Relaxed structures: Ca4Ag2ZnGa

Films of Ca4Ag2ZnGa with (11-20) faces were cut to different thicknesses. Each has the bulk's composition, and bare surfaces. Indices refer to the conventional cell of the ordered crystal (R-3m). On the cubic axes of the simpler crystal in which Zn and Ga aren't told apart, (11-20) is of the type {110}. The in-plane lattice was held at the bulk's, and all atoms relaxed.

The (11-20) surface of Ca4Ag2ZnGa (R-3m), 5.1 Å film, relaxed in r2SCAN:
16
Lattice="9.0111 0.0065 0 -2.9882 8.4667 0 0 0 15.5645" pbc="T T F"
Ca 7.461 1.016 6.321
Ca -1.438 7.457 6.321
Ca 4.484 3.125 6.382
Ca 1.539 5.348 6.382
Ga 4.506 0.003 6.776
Ag 1.418 2.12 6.898
Zn -1.494 4.233 6.867
Ag 4.605 6.353 6.898
Zn 0 0 8.697
Ag 6.099 2.12 8.667
Ag -0.076 6.354 8.667
Ga 3.011 4.237 8.788
Ca 3.033 1.115 9.182
Ca 0.056 3.224 9.244
Ca 5.967 5.249 9.244
Ca 2.99 7.358 9.182

The (11-20) surface of Ca4Ag2ZnGa (R-3m), 5.1 Å film, relaxed in PBEsol:
16
Lattice="8.8972 0.0003 0 -2.9562 8.3762 0 0 0 15.5645" pbc="T T F"
Ca 7.379 1.006 6.31
Ca -1.438 7.37 6.31
Ca 4.427 3.098 6.362
Ca 1.514 5.279 6.362
Ga 4.449 0 6.82
Ag 1.419 2.096 6.932
Zn -1.478 4.188 6.906
Ag 4.522 6.28 6.932
Ag 6.001 2.092 8.632
Ag -0.06 6.285 8.632
Zn 0 0 8.658
Ga 2.97 4.188 8.744
Ca 2.992 1.091 9.202
Ca 2.949 7.286 9.202
Ca 0.04 3.182 9.254
Ca 5.901 5.194 9.254

The (11-20) surface of Ca4Ag2ZnGa (R-3m), 7.7 Å film, relaxed in r2SCAN:
24
Lattice="9.0111 0.0065 0 -2.9882 8.4667 0 0 0 18.1289" pbc="T T F"
Ca 7.45 1.025 6.437
Ca -1.427 7.448 6.437
Ca 4.485 3.114 6.481
Ca 1.538 5.36 6.481
Ga 4.506 0.003 6.562
Zn -1.494 4.233 6.624
Ag 1.441 2.127 6.699
Ag 4.582 6.346 6.699
Zn 0 0 9.064
Ca 3.027 1.06 9.064
Ag 6.031 2.097 9.064
Ca 0.006 3.199 9.064
Ga 3.011 4.237 9.064
Ca 6.017 5.274 9.064
Ag -0.008 6.376 9.064
Ca 2.996 7.414 9.064
Ag 1.441 2.127 11.43
Ag 4.582 6.346 11.43
Zn -1.494 4.233 11.505
Ga 4.506 0.003 11.567
Ca 4.485 3.114 11.648
Ca 1.538 5.36 11.648
Ca 7.45 1.025 11.692
Ca -1.427 7.448 11.692

The (11-20) surface of Ca4Ag2ZnGa (R-3m), 7.7 Å film, relaxed in PBEsol:
24
Lattice="8.8972 0.0003 0 -2.9562 8.3762 0 0 0 18.1289" pbc="T T F"
Ca 7.37 1.018 6.456
Ca 4.434 3.092 6.494
Ca 1.507 5.285 6.494
Ca -1.429 7.358 6.456
Ga 4.449 0 6.596
Ag 1.442 2.1 6.734
Zn -1.478 4.188 6.653
Ag 4.499 6.277 6.734
Zn 0 0 9.064
Ca 2.983 1.042 9.064
Ag 5.936 2.067 9.064
Ca -0.008 3.165 9.064
Ga 2.97 4.188 9.064
Ca 5.949 5.212 9.064
Ag 0.005 6.31 9.064
Ca 2.958 7.334 9.064
Ag 1.442 2.1 11.395
Ag 4.499 6.277 11.395
Ga 4.449 0 11.533
Zn -1.478 4.188 11.476
Ca 4.434 3.092 11.635
Ca 1.507 5.285 11.635
Ca 7.37 1.018 11.673
Ca -1.429 7.358 11.673

The (11-20) surface of Ca4Ag2ZnGa (R-3m), 10.3 Å film, relaxed in r2SCAN:
32
Lattice="9.0111 0.0065 0 -2.9882 8.4667 0 0 0 20.6934" pbc="T T F"
Ca 7.434 1.03 6.297
Ca -1.411 7.444 6.297
Ca 4.473 3.12 6.383
Ca 1.55 5.353 6.383
Ga 4.506 0.003 6.607
Zn -1.494 4.233 6.718
Ag 1.419 2.096 6.791
Ag 4.604 6.377 6.791
Zn 0 0 8.734
Ag 6.046 2.11 8.806
Ag -0.023 6.363 8.806
Ga 3.011 4.237 8.866
Ca 3.037 1.067 9.13
Ca 2.985 7.407 9.13
Ca 0.016 3.2 9.159
Ca 6.007 5.273 9.159
Ca 7.501 1.04 11.534
Ca -1.478 7.433 11.534
Ca 4.48 3.173 11.564
Ca 1.543 5.3 11.564
Ga 4.506 0.003 11.828
Ag 1.471 2.13 11.887
Ag 4.552 6.343 11.887
Zn -1.494 4.233 11.96
Ag 6.098 2.144 13.903
Ag -0.075 6.329 13.903
Zn 0 0 13.975
Ga 3.011 4.237 14.087
Ca 3.044 1.12 14.311
Ca 2.979 7.353 14.311
Ca 0.083 3.21 14.397
Ca 5.94 5.263 14.397

The (11-20) surface of Ca4Ag2ZnGa (R-3m), 10.3 Å film, relaxed in PBEsol:
32
Lattice="8.8972 0.0003 0 -2.9562 8.3762 0 0 0 20.6934" pbc="T T F"
Ca 7.358 1.02 6.329
Ca -1.417 7.356 6.329
Ca 4.422 3.096 6.391
Ca 1.519 5.281 6.391
Ga 4.449 0 6.67
Ag 1.424 2.077 6.842
Zn -1.478 4.188 6.784
Ag 4.517 6.3 6.842
Zn 0 0 8.744
Ag 5.95 2.088 8.801
Ag -0.01 6.289 8.801
Ga 2.97 4.188 8.85
Ca 2.992 1.048 9.156
Ca 0.009 3.159 9.183
Ca 5.932 5.218 9.183
Ca 2.949 7.328 9.156
Ca 7.41 1.03 11.511
Ca 4.427 3.14 11.537
Ca 1.514 5.236 11.537
Ca -1.469 7.347 11.511
Ga 4.449 0 11.843
Ag 1.469 2.101 11.893
Zn -1.478 4.188 11.949
Ag 4.472 6.276 11.893
Zn 0 0 13.909
Ag 5.995 2.112 13.851
Ag -0.054 6.265 13.851
Ga 2.97 4.188 14.023
Ca 2.997 1.092 14.302
Ca 2.944 7.284 14.302
Ca 0.061 3.168 14.365
Ca 5.88 5.208 14.365

The (11-20) surface of Ca4Ag2ZnGa (R-3m), 12.8 Å film, relaxed in r2SCAN:
40
Lattice="9.0111 0.0065 0 -2.9882 8.4667 0 0 0 23.2578" pbc="T T F"
Ca 7.436 1.046 6.33
Ca -1.413 7.428 6.33
Ca 4.481 3.126 6.421
Ca 1.542 5.347 6.421
Ga 4.506 0.003 6.558
Ag 1.432 2.082 6.736
Zn -1.494 4.233 6.667
Ag 4.591 6.391 6.736
Zn 0 0 8.808
Ag 6.046 2.114 8.919
Ga 3.011 4.237 8.946
Ag -0.023 6.359 8.919
Ca 3.038 1.058 9.071
Ca 0.023 3.191 9.092
Ca 6 5.282 9.092
Ca 2.985 7.416 9.071
Ga 4.506 0.003 11.629
Ca 7.501 1.041 11.629
Ag 1.518 2.142 11.629
Ca 4.504 3.155 11.629
Zn -1.494 4.233 11.629
Ca 1.519 5.318 11.629
Ag 4.505 6.332 11.629
Ca -1.478 7.432 11.629
Ca 3.038 1.058 14.186
Ca 0.023 3.191 14.166
Ca 6 5.282 14.166
Ca 2.985 7.416 14.186
Ag 6.046 2.114 14.339
Ga 3.011 4.237 14.312
Ag -0.023 6.359 14.339
Zn 0 0 14.45
Ag 1.432 2.082 16.522
Ag 4.591 6.391 16.522
Zn -1.494 4.233 16.591
Ga 4.506 0.003 16.7
Ca 4.481 3.126 16.836
Ca 1.542 5.347 16.836
Ca 7.436 1.046 16.927
Ca -1.413 7.428 16.927

The (11-20) surface of Ca4Ag2ZnGa (R-3m), 12.8 Å film, relaxed in PBEsol:
40
Lattice="8.8972 0.0003 0 -2.9562 8.3762 0 0 0 23.2578" pbc="T T F"
Ca 7.357 1.036 6.372
Ca -1.416 7.34 6.372
Ca 4.427 3.104 6.451
Ca 1.514 5.273 6.451
Ga 4.449 0 6.623
Zn -1.478 4.188 6.731
Ag 1.433 2.059 6.793
Ag 4.508 6.317 6.793
Zn 0 0 8.833
Ag 5.951 2.086 8.934
Ag -0.01 6.29 8.934
Ga 2.97 4.188 8.962
Ca 2.993 1.041 9.104
Ca 0.013 3.153 9.123
Ca 5.928 5.224 9.123
Ca 2.948 7.335 9.104
Ga 4.449 0 11.629
Ca 7.41 1.029 11.629
Ag 1.511 2.115 11.629
Ca 4.452 3.123 11.629
Zn -1.478 4.188 11.629
Ca 1.489 5.254 11.629
Ag 4.43 6.261 11.629
Ca -1.469 7.348 11.629
Ca 0.013 3.153 14.135
Ca 5.928 5.224 14.135
Ca 2.993 1.041 14.154
Ca 2.948 7.335 14.154
Ag 5.951 2.086 14.324
Ga 2.97 4.188 14.295
Ag -0.01 6.29 14.324
Zn 0 0 14.425
Ag 1.433 2.059 16.465
Zn -1.478 4.188 16.527
Ag 4.508 6.317 16.465
Ga 4.449 0 16.635
Ca 4.427 3.104 16.806
Ca 1.514 5.273 16.806
Ca 7.357 1.036 16.885
Ca -1.416 7.34 16.885
